Hf2V6SiGe3 (C2)

Hf2V6SiGe3 was built from HfTa3Si2 (Fmm2) by replacing 75% of the Si by Ge in an ordered pattern, then replacing Ta by V.

How was it computed?
r2SCAN: meta-GGA DFT (VASP), gave the structure
PBEsol: plane-wave DFT (VASP), relaxed for itself
PET-OMat-S: machine-learned potential, relaxed for itself

Computing times, on virtual CPUs of a shared Intel Xeon server
Method | k-points | One run
r2SCAN (VASP) | 6×5×5 | 4.5 min on 4 CPUs
PBEsol (VASP) | 6×5×5 | 2.3 min on 4 CPUs
OFR2 (VASP) | 6×5×5 | 2.8 min on 4 CPUs
r2SCAN+rVV10 (VASP) | 6×5×5 | 12 min on 2 CPUs
PET-OMat-S | n/a | under 1 s on 1 CPU
One run is the wall time to compute the 12-atom cell from scratch, at fixed geometry with those k-points, plus any analysis of its bands, orbitals and charges, which differs between methods.

Optical values are for the mean permittivity over polarisations, from direct transitions, broadened by 0.1 eV or more, and lack excitons, local fields and phonons. They have a k-mesh of their own (8×8×8), which can leave them a few per cent off. Free electrons have Gaussian fillings of 0.2 eV here, and an assumed damping of 0.1 eV. In tests on known metals, the reflectance of orange or red light was typically 5 points off, but up to 30 in coloured ones such as copper and gold. In tests on known crystals, the index and extinction at 193 nm were typically 0.1 off, and at times 0.6.

What does the calculation predict?
Property | Method and value
Formation energy (eV/atom) | r2SCAN gives −0.325, PBEsol gives −0.340, PET-OMat-S gives −0.296
Volume per atom (Å³) | r2SCAN gives 15.07, PBEsol gives 14.80, PET-OMat-S gives 15.35
Reflectance at 589 nm (%) | r2SCAN gives 54.9, PBEsol gives 55.9
Refractive index at 589 nm | r2SCAN gives 3.31, PBEsol gives 3.20
Extinction coefficient at 193 nm | r2SCAN gives 2.29, PBEsol gives 2.44
Bulk modulus (GPa) | PET-OMat-S gives 154

It has no band gap in r2SCAN, and the states at the Fermi level are mainly V d.

What is known of its stability?
At 0 K, PET-OMat-S finds no imaginary vibration in a supercell of 24 atoms.

Where are the atoms?
The crystal is monoclinic, C2 (No. 5), with a = 8.589 Å, b = 8.249 Å, c = 5.106 Å, β = 90.0°. Its sites are Ge 2b (0, 0.850, 1/2), 2a (0, 0.350, 0), 2a (0, 0.851, 0); Si 2b (0, 0.350, 1/2); Hf 4c (0.249, 0.236, 0.251); V 4c (0.247, 0.415, 0.745), 4c (0.107, 0.100, 0.745), 4c (0.106, 0.593, 0.253).